Crystal record: BaSb4O6 (P4/mmm)

This crystal was derived from BaNb4O6 (P4/mmm) by replacing Nb by Sb.

VASP relaxed the cell in r2SCAN, with PBE PAW potentials (O, Sb, Ba_sv_GW), a 520 eV cutoff, Gaussian smearing of 0.1 eV. A copy was also relaxed with PBEsol (VASP) and the machine-learned potential SevenNet-l3i5.

Computing times, on virtual CPUs of a shared Intel Xeon server
Method | k-points | One run
r2SCAN (VASP) | 8×8×4 | 1.9 min on 6 CPUs
PBEsol (VASP) | 8×8×4 | 2.2 min on 2 CPUs
r2SCAN+rVV10 (VASP) | 8×8×4 | 6.5 min on 2 CPUs
HSEsol (VASP) | 4×4×2 | 7.2 min on 16 CPUs
HSE06 (VASP) | 8×8×4 | 27 min on 16 CPUs
SevenNet-l3i5 | n/a | under 1 s on 1 CPU
One run is the wall time to compute the 11-atom cell from scratch, at fixed geometry with those k-points, plus any analysis of its bands, orbitals and charges, which differs between methods. HSE06 (VASP) takes its exact exchange from every second k-point along each axis.

A machine-learned potential finds that this structure, once disturbed, distorts and gains at least 180 meV per atom. Optical values are for the mean permittivity over polarisations, from direct transitions, broadened by 0.1 eV or more, and lack excitons, local fields and phonons. They have a k-mesh of their own (12×12×6), which can leave them a few per cent off. Free electrons have Gaussian fillings of 0.2 eV here, and an assumed damping of 0.1 eV. In tests on known metals, the reflectance of orange or red light was typically 5 points off, but up to 30 in coloured ones such as copper and gold. In tests on known crystals, the index and extinction at 193 nm were typically 0.1 off, and at times 0.6.

Property | Method and value
Formation energy (eV/atom) | r2SCAN gives −1.388, PBEsol gives −1.396
Volume per atom (Å³) | r2SCAN gives 15.93, PBEsol gives 15.81, SevenNet-l3i5 gives 16.45
Reflectance at 589 nm (%) | r2SCAN gives 28.5, PBEsol gives 34.4
Refractive index at 589 nm | r2SCAN gives 2.62, PBEsol gives 3.06
Extinction coefficient at 193 nm | r2SCAN gives 1.68, PBEsol gives 1.75

It has no band gap in r2SCAN, and the states at the Fermi level are mainly O p, Sb p and Sb s. It has none in HSE06 either. With 10×10×5 k-points in place of 8×8×4, r2SCAN gives a reflectance at 589 nm of 31.2%.

At 0 K, SevenNet-l3i5 finds it unstable, with imaginary vibration at the zone centre (down to 376i cm⁻¹).

{"space_group": "P4/mmm (No. 123)", "abc_angstrom": [4.504, 4.504, 8.641], "angles": [90, 90, 90], "sites": [["O", "1b", 0, 0, 0.5], ["O", "1c", 0.5, 0.5, 0], ["O", "4i", 0, 0.5, 0.2222], ["Sb", "2e", 0, 0.5, 0.5], ["Sb", "2h", 0.5, 0.5, 0.2289], ["Ba", "1a", 0, 0, 0]]}